Relaxed structures: ScNbB2

One point defect at a time was put into ScNbB2: B vacancy (site 2 of 2); Sc vacancy; Nb vacancy. The perfect cell has 32 atoms. Its lattice was held, and the atoms relaxed.

A neutral B vacancy (site 2 of 2) in ScNbB2 (Pmn21), 32-atom cell, relaxed in PBE:
31
Lattice="-6.3254 0 -4.775 6.3254 0 -4.775 0 -6.4775 -4.775" pbc="T T T"
Sc -0.009 -5.958 -12.543
B -2.981 -4.992 -10.138
B 0.026 -4.98 -9.961
B 3.137 -4.98 -9.961
B -1.54 -4.613 -9.133
B 1.581 -4.635 -9.071
B 4.703 -4.613 -9.133
Nb -3.167 -2.863 -8.958
Nb 0.02 -2.804 -8.958
Nb 3.143 -2.804 -8.958
Sc -3.154 -5.958 -7.768
Sc 0.003 -5.996 -7.713
Sc 3.159 -5.996 -7.713
B -1.584 -1.493 -7.614
B 1.581 -1.483 -7.614
B -0.007 -1.855 -6.739
B 3.169 -1.855 -6.739
B -3.163 -1.841 -6.71
Nb -1.621 -3.663 -6.595
Nb 4.783 -3.663 -6.595
Nb 1.581 -3.708 -6.485
Nb -4.744 -3.619 -6.473
B -0.182 -4.992 -5.363
Sc -4.744 -0.418 -5.363
Sc -1.546 -0.508 -5.34
Sc 1.581 -0.5 -5.332
Sc 4.708 -0.508 -5.34
Nb 0.004 -2.863 -4.183
B -1.578 -1.493 -2.839
B 1.581 -1.528 -2.821
B 0.001 -1.841 -1.935

A neutral Sc vacancy in ScNbB2 (Pmn21), 32-atom cell, relaxed in PBE:
31
Lattice="-6.3254 0 -4.775 6.3254 0 -4.775 0 -6.4775 -4.775" pbc="T T T"
B -3.157 -4.974 -9.992
B 3.157 -4.974 -9.992
B 0 -4.933 -9.929
B -4.737 -4.563 -9.123
B -1.581 -4.616 -9.095
B 1.581 -4.616 -9.095
B 4.737 -4.563 -9.123
Nb -3.16 -2.786 -8.993
Nb 0 -2.809 -8.982
Nb 3.16 -2.786 -8.993
Sc -3.148 -6.016 -7.749
Sc 0 -6.01 -7.721
Sc 3.148 -6.016 -7.749
B -1.618 -1.586 -7.617
B 1.618 -1.586 -7.617
B 0 -1.914 -6.778
B -3.176 -1.882 -6.706
B 3.176 -1.882 -6.706
Nb -4.792 -3.72 -6.619
Nb -1.591 -3.696 -6.581
Nb 1.591 -3.696 -6.581
Nb 4.792 -3.72 -6.619
Sc -1.532 -0.433 -5.448
Sc 1.532 -0.433 -5.448
Sc -4.777 -0.451 -5.269
Sc 4.777 -0.451 -5.269
B 0 -4.92 -5.191
Nb 0 -2.733 -4.215
B -1.583 -1.508 -2.787
B 1.583 -1.508 -2.787
B 0 -1.867 -1.913

A neutral Nb vacancy in ScNbB2 (Pmn21), 32-atom cell, relaxed in PBE:
31
Lattice="-6.3254 0 -4.775 6.3254 0 -4.775 0 -6.4775 -4.775" pbc="T T T"
Sc 0.047 -5.9 -12.477
B -3.158 -4.975 -10.018
B -0.04 -4.987 -9.929
B 3.203 -4.987 -9.929
B -4.744 -4.653 -9.247
B -1.604 -4.612 -9.079
B 1.581 -4.628 -9.132
B 4.766 -4.612 -9.079
Nb 0.006 -2.825 -9.031
Nb 3.156 -2.825 -9.031
Nb -3.22 -2.816 -8.909
Sc -0.014 -6 -7.728
Sc 3.176 -6 -7.728
Sc -3.21 -5.9 -7.702
B -1.554 -1.49 -7.622
B 1.581 -1.476 -7.642
B 0.012 -1.846 -6.783
B 3.151 -1.846 -6.783
B -3.117 -1.859 -6.726
Nb -1.526 -3.652 -6.572
Nb 1.581 -3.666 -6.604
Nb 4.689 -3.652 -6.572
Sc -1.559 -0.485 -5.355
Sc 4.722 -0.485 -5.355
Sc -4.744 -0.467 -5.34
Sc 1.581 -0.529 -5.33
B -0.005 -4.975 -5.243
Nb 0.057 -2.816 -4.134
B -1.609 -1.49 -2.847
B 1.581 -1.655 -2.743
B -0.045 -1.859 -1.951
